Relaxed structures: Ga2PAs

Films of Ga2PAs with (100) faces were cut to different thicknesses. Each has the bulk's composition, and bare surfaces. Indices refer to the conventional cell of the ordered crystal (C2/m). On the hexagonal axes of the simpler crystal in which P and As aren't told apart, (100) is of the type {0001}. The in-plane lattice was held at the bulk's, and all atoms relaxed.

Ga2PAs (C2/m), relaxed in PBE (VASP):
{"group": "C2/m", "cell": {"a": 13.327, "b": 3.977, "c": 6.89, "beta": 99.87}, "sites": [["As", "4i", 0.0938, 0.5, 0.5304], ["Ga", "4i", 0.1537, 0.5, 0.2049], ["Ga", "4i", 0.1565, 0, 0.7314], ["P", "4i", 0.0848, 0, 0.0289]]}

The (100) surface of Ga2PAs (C2/m), 6.6 Å film, relaxed in PBE (VASP):
8
Lattice="3.9773 0 0 0 6.8899 0 0 0 17.1109" pbc="T T F"
P 1.989 0.845 4.927
Ga 0 1.974 5.444
Ga 1.989 5.484 5.568
As 0 4.287 6.29
As 0 4.888 10.821
Ga 1.989 3.691 11.543
Ga 0 0.311 11.666
P 1.989 1.44 12.184

The (100) surface of Ga2PAs (C2/m), 13.1 Å film, relaxed in PBE (VASP):
16
Lattice="3.9773 0 0 0 6.8899 0 0 0 23.6758" pbc="T T F"
Ga 0 1.873 6
As 0 4.366 7.146
Ga 1.989 5.817 7.146
P 1.989 1.23 7.489
P 1.989 1.135 9.724
As 0 4.598 9.688
Ga 0 0.063 10.584
Ga 1.989 3.381 10.592
Ga 0 0.046 13.084
Ga 1.989 3.364 13.092
P 0 2.292 13.951
As 1.989 5.719 13.988
P 0 2.197 16.187
Ga 0 4.499 16.529
As 1.989 5.951 16.53
Ga 1.989 1.554 17.676

The (100) surface of Ga2PAs (C2/m), 19.7 Å film, relaxed in PBE (VASP):
24
Lattice="3.9773 0 0 0 6.8899 0 0 0 30.2407" pbc="T T F"
Ga 0 1.945 5.964
As 0 4.384 7.197
Ga 1.989 5.838 7.157
P 1.989 1.256 7.436
P 1.989 1.135 9.673
As 0 4.603 9.738
Ga 0 0.099 10.569
Ga 1.989 3.351 10.603
Ga 0 0.071 13.061
Ga 1.989 3.361 13.103
As 1.989 5.731 13.89
P 0 2.29 14.003
P 0 2.279 16.238
As 1.989 5.728 16.35
Ga 1.989 1.208 17.138
Ga 0 4.499 17.18
Ga 1.989 1.218 19.637
Ga 0 4.47 19.671
As 0 6.857 20.502
P 1.989 3.434 20.568
P 1.989 3.313 22.804
As 0 0.185 23.044
Ga 1.989 5.621 23.084
Ga 0 2.624 24.277
